Crystal record: MgSnSb2 (Ima2)

This crystal was built from MgGeN2 (Ima2; itself made from SnGeN2 by substitution) by replacing Ge by Sn, then replacing N by Sb.

How was it computed?
The geometry is from PBE (VASP, 520 eV cutoff) under symmetry constraints. Values from the machine-learned potential MACE-MPA-0 follow a separate relaxation.

Computing times, on virtual CPUs of a shared server
Method | k-points | One run
PBE (VASP) | 8×8×8 | 4.7 min on 2 CPUs
LAK (VASP) | 8×8×8 | 9.4 min on 2 CPUs
MACE-MPA-0 | n/a | under 1 s on 1 CPU
One run is the wall time to compute the 8-atom cell from scratch, at fixed geometry with those k-points, plus any analysis of its bands, orbitals and charges, which differs between methods.

An atom moved by 1.6 Å as the cell relaxed, so its bonds may not be those that it was built with. The cell's proportions changed by 46% as it relaxed. A machine-learned potential finds that this structure, once disturbed, distorts and gains at least 7 meV per atom. The density of states is a broadened average over interpolated bands, and can be 20% or more from the value at the Fermi level itself.

Where are the atoms?
Orthorhombic, Ima2 (No. 46), with a = 6.266 Å, b = 8.374 Å, c = 8.423 Å
Sb 4b (1/4, 0.518, 0.432), 4a (0, 0, 0.439)
Mg 4b (1/4, 0.739, 0.172)
Sn 4b (1/4, 0.228, 0.206)

What does the calculation predict?
Formation energy (eV/atom): PBE gives −0.051, MACE-MPA-0 gives −0.045
Volume per atom (Å³): PBE gives 27.62, MACE-MPA-0 gives 27.81
Density of states at E_F (states/eV per atom): PBE gives 0.46

It has no band gap in PBE.

What is known of its stability?
At 0 K, MACE-MPA-0 finds it unstable, with imaginary vibration at the zone centre (down to 94i cm⁻¹).